Relaxed structures: Ga2NAs

Films of Ga2NAs with (11-20) faces were cut to different thicknesses. Each has the bulk's composition, and bare surfaces. Indices refer to the conventional cell of the ordered crystal (R3m). The in-plane lattice was held at the bulk's, and all atoms relaxed.

The (11-20) surface of Ga2NAs (R3m), 3.6 Å film, relaxed in PBEsol (VASP):
8
Lattice="6.4666 0.0064 0 -1.9894 5.8757 0 0 0 14.793" pbc="T T F"
As -0.3 3.192 6.035
N 4.638 2.563 6.956
Ga 4.325 0.724 7.123
Ga 0.291 5.285 7.119
Ga 1.285 2.347 7.674
Ga 3.331 3.662 7.67
N 3.643 5.501 7.837
As 0.695 0.254 8.758

The (11-20) surface of Ga2NAs (R3m), 5.4 Å film, relaxed in PBEsol (VASP):
12
Lattice="6.4666 0.0064 0 -1.9894 5.8757 0 0 0 16.586" pbc="T T F"
As -0.236 2.916 6.115
Ga 0.252 5.224 6.607
N 4.533 2.545 6.794
Ga 4.275 0.673 6.935
As 0.849 0.488 8.293
Ga 1.196 3.003 8.293
Ga 3.61 3.455 8.293
N 3.559 5.631 8.293
Ga 4.275 0.673 9.651
N 4.533 2.545 9.792
Ga 0.252 5.224 9.979
As -0.236 2.916 10.471

The (11-20) surface of Ga2NAs (R3m), 7.2 Å film, relaxed in PBEsol (VASP):
16
Lattice="6.4666 0.0064 0 -1.9894 5.8757 0 0 0 18.379" pbc="T T F"
As -0.373 2.944 5.996
Ga 0.288 5.144 6.672
N 4.538 2.52 6.96
Ga 4.277 0.644 7.131
Ga 1.18 2.806 8.017
As 0.895 0.376 8.32
Ga 3.552 3.491 8.299
N 3.552 5.602 8.323
Ga 4.547 0.553 10.08
N 4.546 2.665 10.056
As -0.1 3.314 10.059
Ga 0.185 5.744 10.363
Ga 3.282 3.582 11.248
N 3.544 5.458 11.419
Ga 1.283 2.207 11.707
As 0.621 0.006 12.383
